Monoclinic V4Te3Se5 from first principles

V4Te3Se5 was built from PtTe2 (P-3m1) by relaxing it anew from a structure of space group Pnma, then replacing 62.5% of the Te by Se in an ordered pattern, then replacing Pt by V.

Method
We optimised the atoms and lattice with plane-wave r2SCAN in VASP, keeping the symmetry. For comparison we relaxed it with PBEsol (VASP) and the machine-learned potential SevenNet-l3i5.

Computing times, on virtual CPUs of a shared Intel Xeon server
Method | k-points | One run
r2SCAN (VASP) | 3×9×7 | not given
r2SCAN (GPAW) | 3×9×7 | 6.9 min on 8 CPUs
PBEsol (VASP) | 3×9×7 | not given
HSE06 (VASP) | 2×5×4 | not given
SevenNet-l3i5 | n/a | under 1 s on 1 CPU
One run is the wall time to compute the 12-atom cell from scratch, at fixed geometry with those k-points, plus any analysis of its bands, orbitals and charges, which differs between methods.

The cell's proportions changed by 37% as it relaxed. The density of states is a broadened average over interpolated bands, and can be 20% or more from the value at the Fermi level itself.

Properties
Method | Formation energy (eV/atom) | Volume per atom (Å³) | Density of states within 0.4 eV of E_F (states/eV per atom)
r2SCAN | −0.554 | 21.56 | 0.80
PBEsol | −0.525 | 19.78 | 0.74
SevenNet-l3i5 | −0.476 | 22.68 | n/a

It has no band gap in r2SCAN, and the states at the Fermi level are mainly V d.

Structure
data_V4Te3Se5
_symmetry_space_group_name_H-M 'Pm'
_symmetry_Int_Tables_number 6
_cell_length_a 6.13
_cell_length_b 3.428
_cell_length_c 12.318
_cell_angle_alpha 90
_cell_angle_beta 91.92
_cell_angle_gamma 90
loop_
_atom_site_label
_atom_site_fract_x
_atom_site_fract_y
_atom_site_fract_z
Te1 0.7383 0 0.2875
Se1 0.256 0.5 0.7096
Se2 0.2291 0.5 0.213
Se3 0.7614 0 0.7918
Se4 0.2374 0 0.4588
Te2 0.7661 0.5 0.5473
Se5 0.7635 0.5 0.0379
Te3 0.2933 0 0.9569
V1 0.0182 0 0.115
V2 0.9881 0.5 0.8796
V3 0.4774 0.5 0.38
V4 0.4712 0 0.6226